Relaxed structures: Ba3CaTa2O9

The amount of S in Ba3CaTa2O9 was varied, by putting it in place of one O atom (next to 1 Ta) in cells of 45 and 15 atoms. In each cell the atoms and the lattice relaxed.

Ba3CaTa2O9 (P-3m1), relaxed in r2SCAN+D3(BJ)-ATM:
{"group": "P-3m1", "cell": {"a": 5.894, "c": 7.28}, "sites": [["Ba", "1a", 0, 0, 0], ["Ba", "2d", "1/3", "2/3", 0.3332], ["Ca", "1b", 0, 0, 0.5], ["O", "3e", 0, 0.5, 0], ["O", "6i", 0.177, 0.354, 0.6867], ["Ta", "2d", "1/3", "2/3", 0.8317]]}

Ba3CaTa2O9 (P-3m1), relaxed in r2SCANh:
{"group": "P-3m1", "cell": {"a": 5.896, "c": 7.285}, "sites": [["Ba", "1a", 0, 0, 0], ["Ba", "2d", "1/3", "2/3", 0.3326], ["Ca", "1b", 0, 0, 0.5], ["O", "3e", 0, 0.5, 0], ["O", "6i", 0.1773, 0.3546, 0.6872], ["Ta", "2d", "1/3", "2/3", 0.8317]]}

S substituting for O (next to 1 Ta) in Ba3CaTa2O9 (P-3m1), 3.7% S, relaxed in HSE06:
45
Lattice="2.8598 5.1693 -7.388 2.9281 -5.0994 -7.3113 -6.0579 0.0942 -7.4591" pbc="T T T"
Ba -0.28 0.154 -22.113
Ca -0.212 0.167 -18.445
O -1.772 -0.791 -17.088
O 1.386 -0.805 -17.016
O -0.097 1.844 -16.932
O -1.655 -2.53 -14.884
Ba -0.17 0.047 -14.775
O -3.117 0.122 -14.779
O 2.854 0.073 -14.697
O 1.289 2.522 -14.658
O -1.613 2.646 -14.706
Ta -3.139 1.837 -13.565
Ta -0.178 -3.316 -13.545
Ta 2.83 1.77 -13.435
O -0.295 -1.666 -12.571
O -3.22 3.463 -12.552
O -1.594 -4.105 -12.533
Ba -3.094 -1.616 -12.504
O 1.464 0.944 -12.389
O -1.878 1.04 -12.373
Ba 2.866 -1.639 -12.33
O 4.217 1.066 -12.334
Ba -0.183 3.495 -12.312
Ca -0.16 0.044 -11.059
S -4.472 -0.756 -9.9
Ba -3.07 1.949 -9.877
Ba -0.061 -3.402 -9.774
Ba 2.832 1.687 -9.769
O 1.155 4.337 -9.811
O 2.768 -3.199 -9.73
O -0.152 1.894 -9.719
O 1.512 -0.783 -9.618
O -1.457 -1.014 -9.501
Ta -0.098 3.495 -8.673
Ta 2.874 -1.686 -8.621
Ta -2.845 -1.77 -8.469
O 1.431 2.661 -7.504
Ba -0.029 0.1 -7.413
O -1.604 2.633 -7.433
O 1.437 -2.537 -7.332
O -2.947 -0.014 -7.321
O -0.176 -1.728 -5.174
O 1.37 1.055 -5.242
O -1.771 1.124 -5.058
Ca -0.217 0.138 -3.88

S substituting for O (next to 1 Ta) in Ba3CaTa2O9 (P-3m1), 3.7% S, relaxed in PBEsol:
45
Lattice="2.8546 5.1463 -7.3478 2.9169 -5.0737 -7.2716 -6.021 0.0903 -7.4108" pbc="T T T"
Ba -0.258 0.15 -21.976
Ca -0.187 0.167 -18.34
O -1.734 -0.803 -17.006
O 1.397 -0.762 -16.913
O -0.152 1.83 -16.85
O -1.638 -2.544 -14.817
O 1.33 -2.442 -14.657
Ba -0.154 0.047 -14.695
O -3.061 0.111 -14.686
O 2.889 0.065 -14.602
O 1.288 2.459 -14.587
O -1.598 2.656 -14.609
Ta -0.168 -3.295 -13.473
Ta -3.113 1.825 -13.486
Ta 2.833 1.758 -13.36
O -1.587 -4.102 -12.464
O -0.328 -1.63 -12.517
O -3.233 3.457 -12.468
Ba -3.066 -1.607 -12.416
O 1.471 0.922 -12.301
O -1.847 1.05 -12.273
Ba 2.866 -1.635 -12.229
O 4.226 1.094 -12.233
Ba -0.156 3.462 -12.232
Ca -0.15 0.04 -10.995
S -4.434 -0.712 -9.831
Ba -3.033 1.965 -9.838
O 1.18 4.296 -9.776
Ba -0.054 -3.401 -9.722
O 2.727 -3.189 -9.696
Ba 2.862 1.68 -9.722
O -0.181 1.875 -9.674
O 1.512 -0.745 -9.565
O -1.414 -1.047 -9.458
Ta 2.868 -1.681 -8.572
Ta -0.078 3.471 -8.616
Ta -2.829 -1.761 -8.42
O 1.445 2.625 -7.472
Ba -0.017 0.094 -7.381
O 1.432 -2.517 -7.286
O -2.889 -0.023 -7.263
O -0.213 -1.698 -5.163
O 1.353 1.03 -5.218
O -1.756 1.164 -4.989
Ca -0.216 0.132 -3.864

S substituting for O (next to 1 Ta) in Ba3CaTa2O9 (P-3m1), 3.7% S, relaxed in r2SCAN:
45
Lattice="2.87 5.1732 -7.3841 2.9355 -5.1094 -7.3128 -6.0582 0.0887 -7.4507" pbc="T T T"
Ba -0.271 0.147 -22.097
Ca -0.198 0.154 -18.435
O -1.766 -0.795 -17.084
O 1.4 -0.815 -17.017
O -0.076 1.84 -16.936
O -1.644 -2.534 -14.869
Ba -0.16 0.045 -14.762
O -3.119 0.113 -14.775
O 2.862 0.065 -14.691
O 1.316 2.533 -14.659
O -1.594 2.636 -14.698
Ta -3.135 1.83 -13.559
Ta -0.168 -3.329 -13.546
Ta 2.847 1.768 -13.434
O -1.582 -4.115 -12.512
O -0.262 -1.682 -12.547
Ba -3.085 -1.625 -12.477
O -3.196 3.456 -12.531
O 1.468 0.948 -12.385
O -1.86 1.021 -12.372
Ba 2.865 -1.643 -12.308
O 4.232 1.05 -12.327
Ba -0.179 3.497 -12.296
Ca -0.154 0.045 -11.057
S -4.484 -0.769 -9.883
Ba -3.067 1.937 -9.885
Ba -0.062 -3.401 -9.799
Ba 2.832 1.682 -9.78
O 1.169 4.343 -9.802
O 2.79 -3.212 -9.73
O -0.134 1.892 -9.715
O 1.51 -0.804 -9.63
O -1.468 -0.999 -9.514
Ta -0.092 3.499 -8.663
Ta 2.882 -1.692 -8.619
Ta -2.849 -1.773 -8.469
O 1.444 2.66 -7.488
Ba -0.031 0.094 -7.405
O -1.598 2.632 -7.429
O 1.446 -2.548 -7.331
O -2.954 -0.012 -7.318
O -0.158 -1.735 -5.162
O 1.385 1.049 -5.22
O -1.761 1.107 -5.064
Ca -0.216 0.135 -3.875

S substituting for O (next to 1 Ta) in Ba3CaTa2O9 (P-3m1), 3.7% S, relaxed in r2SCAN+D3(BJ)-ATM:
45
Lattice="2.8651 5.1607 -7.3638 2.9297 -5.0979 -7.2937 -6.042 0.0874 -7.4287" pbc="T T T"
Ca -0.193 0.151 -18.384
O -1.757 -0.795 -17.04
O 1.401 -0.811 -16.972
O -0.076 1.835 -16.895
O -1.636 -2.53 -14.829
Ba -0.157 0.045 -14.719
O -3.107 0.109 -14.734
O -1.585 2.629 -14.656
O 2.861 0.061 -14.648
Ba 5.775 0.058 -14.606
O 1.32 2.524 -14.622
Ta -0.166 -3.322 -13.511
Ta -3.127 1.825 -13.523
Ta 2.844 1.763 -13.398
O -1.576 -4.108 -12.475
O -0.259 -1.677 -12.511
O -3.185 3.448 -12.493
Ba -3.073 -1.622 -12.433
Ba 2.858 -1.639 -12.266
O 1.466 0.944 -12.35
O -1.85 1.017 -12.337
O 4.227 1.046 -12.289
Ba -0.176 3.486 -12.258
Ca -0.152 0.045 -11.028
S -4.475 -0.766 -9.853
Ba -3.057 1.93 -9.865
Ba -0.061 -3.391 -9.78
Ba 2.828 1.678 -9.761
O 1.173 4.331 -9.774
O 2.785 -3.208 -9.705
O -0.131 1.885 -9.689
O 1.506 -0.803 -9.607
O -1.465 -0.995 -9.493
Ta 2.876 -1.689 -8.594
Ta -0.09 3.49 -8.637
Ta -2.843 -1.769 -8.447
O 1.447 2.649 -7.465
Ba -0.031 0.092 -7.385
O -1.591 2.625 -7.408
O 1.444 -2.543 -7.309
O -2.944 -0.013 -7.297
O 1.383 1.042 -5.201
O -0.158 -1.73 -5.145
O -1.754 1.106 -5.048
Ca -0.216 0.134 -3.865

S substituting for O (next to 1 Ta) in Ba3CaTa2O9 (P-3m1), 3.7% S, relaxed in r2SCANh:
45
Lattice="2.864 5.1636 -7.3717 2.9297 -5.0996 -7.3002 -6.0476 0.089 -7.4387" pbc="T T T"
Ba -0.273 0.148 -22.06
Ca -0.199 0.155 -18.404
O -1.765 -0.792 -17.054
O 1.398 -0.814 -16.988
O -0.074 1.838 -16.905
O -1.641 -2.526 -14.843
O -3.116 0.114 -14.752
Ba -0.161 0.045 -14.736
O 2.853 0.066 -14.667
O -1.593 2.631 -14.674
O 1.313 2.533 -14.633
Ta -0.169 -3.322 -13.523
Ta -3.13 1.828 -13.538
Ta 2.84 1.765 -13.412
O -1.578 -4.105 -12.492
O -0.259 -1.681 -12.526
Ba -3.081 -1.621 -12.457
O -3.188 3.449 -12.512
O 1.465 0.948 -12.366
O -1.858 1.019 -12.356
Ba 2.859 -1.639 -12.287
O 4.222 1.046 -12.311
Ba -0.18 3.49 -12.274
Ca -0.155 0.045 -11.039
S -4.478 -0.769 -9.868
Ba -3.062 1.933 -9.869
Ba -0.062 -3.394 -9.783
Ba 2.825 1.679 -9.765
O 1.166 4.335 -9.782
O 2.786 -3.205 -9.711
O -0.133 1.89 -9.697
O 1.507 -0.804 -9.613
O -1.469 -0.996 -9.496
Ta 2.875 -1.688 -8.604
Ta -0.094 3.492 -8.648
Ta -2.844 -1.769 -8.455
O 1.439 2.656 -7.474
Ba -0.032 0.094 -7.391
O -1.596 2.627 -7.418
O 1.443 -2.543 -7.319
O -2.952 -0.011 -7.307
O -0.154 -1.734 -5.153
O 1.385 1.047 -5.211
O -1.758 1.103 -5.06
Ca -0.216 0.135 -3.869

S substituting for O (next to 1 Ta) in Ba3CaTa2O9 (P-3m1), 11.1% S, relaxed in HSE06:
15
Lattice="6.1071 -0.1137 0.2105 -3.152 5.232 -0.2105 0.2591 -0.1496 7.6019" pbc="T T T"
Ba -3.098 5.201 -0.19
O -1.493 2.552 0.007
O -0.002 5.135 0.007
Ta 3.076 1.636 1.421
O 1.461 0.98 2.182
O 2.837 3.363 2.182
Ba 0.056 3.38 2.284
O 4.293 0.934 2.682
Ca 6.068 -0.091 3.861
S -1.346 4.189 4.906
O 0.185 1.674 5.289
O 1.598 4.121 5.289
Ba 3.394 1.453 5.421
Ta 0.404 3.179 6.367
O 1.786 2.381 7.495

S substituting for O (next to 1 Ta) in Ba3CaTa2O9 (P-3m1), 11.1% S, relaxed in PBEsol:
15
Lattice="6.0626 -0.1034 0.1952 -3.1209 5.1987 -0.1952 0.2401 -0.1386 7.5454" pbc="T T T"
Ba -3.076 5.173 -0.179
O -1.461 2.534 0.019
O 0.017 5.094 0.019
Ta 3.044 1.639 1.397
O 1.423 0.981 2.163
O 2.804 3.372 2.163
Ba 0.051 3.367 2.288
O 4.254 0.941 2.682
Ca 6.01 -0.073 3.814
S -1.349 4.175 4.886
O 0.169 1.66 5.239
O 1.589 4.119 5.239
Ba 3.366 1.454 5.361
Ta 0.393 3.17 6.327
O 1.799 2.358 7.434

S substituting for O (next to 1 Ta) in Ba3CaTa2O9 (P-3m1), 11.1% S, relaxed in r2SCAN:
15
Lattice="6.1091 -0.105 0.1967 -3.1454 5.2381 -0.1967 0.2426 -0.1401 7.5829" pbc="T T T"
Ba -3.108 5.216 -0.168
O -1.485 2.553 0.011
O 0.011 5.143 0.011
Ta 3.077 1.646 1.405
O 1.471 0.978 2.191
O 2.852 3.371 2.191
Ba 0.051 3.393 2.301
O 4.305 0.936 2.664
Ca 6.057 -0.075 3.839
S -1.36 4.207 4.913
O 0.181 1.687 5.266
O 1.594 4.133 5.266
Ba 3.358 1.483 5.364
Ta 0.39 3.197 6.354
O 1.783 2.393 7.484

S substituting for O (next to 1 Ta) in Ba3CaTa2O9 (P-3m1), 11.1% S, relaxed in r2SCAN+D3(BJ)-ATM:
15
Lattice="6.0898 -0.1003 0.19 -3.1318 5.2238 -0.19 0.2345 -0.1354 7.5523" pbc="T T T"
Ba -3.101 5.206 -0.16
O -1.472 2.545 0.014
O 0.018 5.126 0.014
Ta 3.063 1.647 1.392
O 1.466 0.975 2.189
O 2.847 3.366 2.189
Ba 0.048 3.388 2.305
O 4.293 0.937 2.651
Ca 6.03 -0.066 3.817
S -1.361 4.202 4.902
O 0.18 1.686 5.24
O 1.588 4.125 5.24
Ba 3.332 1.492 5.319
Ta 0.383 3.194 6.332
O 1.783 2.386 7.456

S substituting for O (next to 1 Ta) in Ba3CaTa2O9 (P-3m1), 11.1% S, relaxed in r2SCANh:
15
Lattice="6.0968 -0.104 0.1967 -3.1385 5.228 -0.1967 0.2424 -0.1399 7.5725" pbc="T T T"
Ba -3.102 5.207 -0.167
O -1.482 2.549 0.009
O 0.01 5.133 0.009
Ta 3.069 1.644 1.402
O 1.471 0.975 2.189
O 2.849 3.363 2.189
Ba 0.049 3.388 2.295
O 4.297 0.935 2.655
Ca 6.043 -0.073 3.834
S -1.355 4.198 4.905
O 0.185 1.684 5.263
O 1.593 4.122 5.263
Ba 3.349 1.482 5.354
Ta 0.39 3.191 6.346
O 1.779 2.389 7.477
